Relaxed structures: SnS2

In SnS2, every Sn atom was replaced by Ti, Hf or W. Each began in the structure of SnS2, and the atoms and the lattice relaxed within its symmetry.

SnS2 (Fd-3m), relaxed in WC (GPAW):
{"group": "Fd-3m", "origin": 2, "cell": {"a": 10.352}, "sites": [["S", "32e", 0.0015, 0.0015, 0.2485], ["Sn", "16c", 0, 0, 0]]}

SnS2 (Fd-3m), relaxed in PBE (CP2K):
{"group": "Fd-3m", "origin": 2, "cell": {"a": 10.604}, "sites": [["S", "32e", 0.0026, 0.0026, 0.2474], ["Sn", "16c", 0, 0, 0]]}

HfS2 (Fd-3m), relaxed in PBEsol (VASP):
{"group": "Fd-3m", "origin": 2, "cell": {"a": 10.19}, "sites": [["Hf", "16c", 0, 0, 0], ["S", "32e", 0.0019, 0.0019, 0.2481]]}

WS2 (Fd-3m), unstable to distortion according to a learned potential, relaxed in PBEsol (VASP):
{"group": "Fd-3m", "origin": 2, "cell": {"a": 9.305}, "sites": [["S", "32e", 0.009, 0.009, 0.741], ["W", "16c", 0, 0, 0]]}

WS2 (Fd-3m), unstable to distortion according to a learned potential, relaxed in WC (GPAW):
{"group": "Fd-3m", "origin": 2, "cell": {"a": 9.321}, "sites": [["S", "32e", 0.009, 0.009, 0.741], ["W", "16c", 0, 0, 0]]}

WS2 (Fd-3m), unstable to distortion according to a learned potential, relaxed in r2SCAN (VASP):
{"group": "Fd-3m", "origin": 2, "cell": {"a": 9.454}, "sites": [["S", "32e", 0.0059, 0.0059, 0.7441], ["W", "16c", 0, 0, 0]]}

WS2 (Fd-3m), unstable to distortion according to a learned potential, relaxed in PBE (CP2K):
{"group": "Fd-3m", "origin": 2, "cell": {"a": 9.481}, "sites": [["S", "32e", 0.0063, 0.0063, 0.7437], ["W", "16c", 0, 0, 0]]}

WS2 (Fd-3m), held on the lattice of SnS2, relaxed in PBEsol (VASP):
{"group": "Fd-3m", "origin": 2, "cell": {"a": 10.354}, "sites": [["S", "32e", 0.0095, 0.0095, 0.2406], ["W", "16c", 0, 0, 0]]}

WS2 (Fd-3m), held on the lattice of SnS2, relaxed in r2SCAN (VASP):
{"group": "Fd-3m", "origin": 2, "cell": {"a": 10.42}, "sites": [["S", "32e", 0.0101, 0.0101, 0.2399], ["W", "16c", 0, 0, 0]]}
